Computed properties of CaMgAg (I4mm)

CaMgAg was derived from CaMgCu (I4mm) by replacing Cu by Ag.

Method
We optimised the atoms and lattice with plane-wave r2SCAN in our DFT code, keeping the symmetry. For comparison we relaxed it with the hybrid HSE06 (our DFT code).

Computing times, on virtual CPUs of a shared AMD EPYC server
Method | k-points | One run
r2SCAN (our DFT code) | 10×10×10 | 41 s on 1 CPU
TM (VASP) | 10×10×10 | not given
SCAN (VASP) | 10×10×10 | not given
HSE12s (our DFT code) | 8×8×8 | 38 s on 4 CPUs
HSE06 (our DFT code) | 8×8×8 | 33 s on 4 CPUs
One run is the wall time to compute the 3-atom cell from scratch, at fixed geometry with those k-points, plus any analysis of its bands, orbitals and charges, which differs between methods.

The plasma energy is the unscreened one, from the bands' slopes on the Fermi surface, which was sampled on a fine grid of its own, and not on the k-mesh. It is not the plasmon's energy, which is shifted by transitions between bands. Among metals that have been measured, Drude fits to optical data mostly come within 10% of such values for simple and noble metals. They are up to about 40% lower for transition metals and their compounds, and lower still for strongly correlated ones. The mean over directions is a root mean square. The resistivity is only the part that phonons cause in a perfect, ordered crystal, by the Boltzmann equation with harmonic phonons and no thermal expansion. In tests, half of 74 compounds measured 1.1 to 2 times r2SCAN's value, or 1.2 to 2.1 times PBEsol's, in part from their defects. A quarter measured more, carbides often several times as much, and a few about a third less than was computed. The mean over directions is the inverse of the mean conductivity, and is near a polycrystal's value. HSE06 tends to make a metal's bands too wide and its moments too large, so a GGA is often nearer to measurement.

Structure
data_CaMgAg
_symmetry_space_group_name_H-M 'I4mm'
_symmetry_Int_Tables_number 107
_cell_length_a 3.577
_cell_length_b 3.577
_cell_length_c 11.422
_cell_angle_alpha 90
_cell_angle_beta 90
_cell_angle_gamma 90
loop_
_atom_site_label
_atom_site_fract_x
_atom_site_fract_y
_atom_site_fract_z
Mg1 0 0 0.7166
Ca1 0 0 0.0063
Ag1 0 0 0.3324

Properties
Method | Formation energy (eV/atom) | Volume per atom (Å³) | Resistivity from phonons at 300 K (mean over directions), in μΩ cm | Drude plasma energy (mean over directions), in eV
r2SCAN | −0.180 | 24.36 | 14.5 | 5.16
HSE06 | −0.186 | 25.00 | n/a | n/a

It has no band gap in r2SCAN. It has none in HSE12s or HSE06 either. Local-orbital LDA in the program SIESTA disagrees on the volume per atom, giving 22.53 Å³. LDA in the program VASP disagrees on the volume per atom, giving 22.53 Å³. Local-orbital PBEsol in the program CP2K has no result, as it failed a test of convergence.

Stability
At 0 K, r2SCAN finds no imaginary vibration in a supercell of 192 atoms.